Crystal record: MnRu3Si3 (Pnma)

The starting structure is that of Ru4Si3 (Pnma), with the Ru on one of its sites replaced by Mn.

VASP relaxed the atoms and the lattice in PBE, with PBE PAW potentials (Si, Mn_pv, Ru_pv), a 520 eV cutoff, Gaussian smearing of 0.1 eV and 5×7×2 k-points along the computed cell's own vectors. The spins are collinear and spin–orbit coupling is left out, so no moment has an orbital part. An atom's moment is the part within a sphere round it, so the atoms' moments needn't add up to the cell's. In a test, such moments on V to Ni lay typically 0.2 to 0.4 μB from measured ordered moments. In a test, a search of spin orders like the one below ended with antiparallel spins for three in four known antiferromagnets, and with parallel ones for seven in eight ferromagnets.

Computing times, on virtual CPUs of a shared server
Method | k-points | Work | Runs | Total CPU time
PBE (VASP) | 5×7×2 | 1 cell of 28 atoms, relaxed | 8 | 12 h
A total includes any relaxation, mostly from another method's geometry, and further runs for band edges, spin states, other properties or references, whose cells and meshes can differ.

The PBE formation energy is against the pure elements, each relaxed by the same method, and has no fitted corrections. In a test on known compounds, such values lay typically 0.05 eV per atom from measured enthalpies, and over 0.18 in one case of ten. It doesn't show whether the crystal is stable against other compounds.

The crystal is orthorhombic (Pnma). Its 28-atom cell in POSCAR format:
MnRu3Si3
1.0
5.2499 0 0
0 4.0249 0
0 0 16.767
Si Mn Ru
12 4 12
Direct
0.4726 0.75 0.1038
0.5274 0.25 0.8962
0.9726 0.75 0.3962
0.0274 0.25 0.6038
0.3298 0.75 0.5348
0.6702 0.25 0.4652
0.8298 0.75 0.9652
0.1702 0.25 0.0348
0.142 0.75 0.8162
0.858 0.25 0.1838
0.642 0.75 0.6838
0.358 0.25 0.3162
0.1789 0.75 0.6731
0.8211 0.25 0.3269
0.6789 0.75 0.8269
0.3211 0.25 0.1731
0.1471 0.75 0.2663
0.8529 0.25 0.7337
0.6471 0.75 0.2337
0.3529 0.25 0.7663
0.5023 0.75 0.3966
0.4977 0.25 0.6034
0.0023 0.75 0.1034
0.9977 0.25 0.8966
0.3375 0.75 0.962
0.6625 0.25 0.038
0.8375 0.75 0.538
0.1625 0.25 0.462

Spin moments in μB, in the same order of atoms:
PBE: −0.02 −0.02 −0.02 −0.02 −0.02 −0.02 −0.02 −0.02 −0.03 −0.03 −0.03 −0.03 1.76 1.76 1.76 1.76 0.03 0.03 0.03 0.03 0.03 0.03 0.03 0.03 −0.03 −0.03 −0.03 −0.03

Net spin moment of the 28-atom cell: PBE gives 7.05 μB
Formation energy: PBE gives −0.455 eV/atom
Volume: PBE gives 12.65 Å³ per atom

In PBE the state given has parallel spins, and no gap or one of under 0.1 eV. Its spins started with sizes of 4 μB on Mn. The crystal was first relaxed from a start with parallel spins, and two other patterns of signs were then tried at that geometry. The first state is the one given. The nearest other had antiparallel spins that cancel, and lay 4 meV per atom of Mn above it. So small a difference leaves the true order open. The relaxation kept the symmetry of the atoms and their starting spins. Any distortions of under 0.02 Å were then averaged out.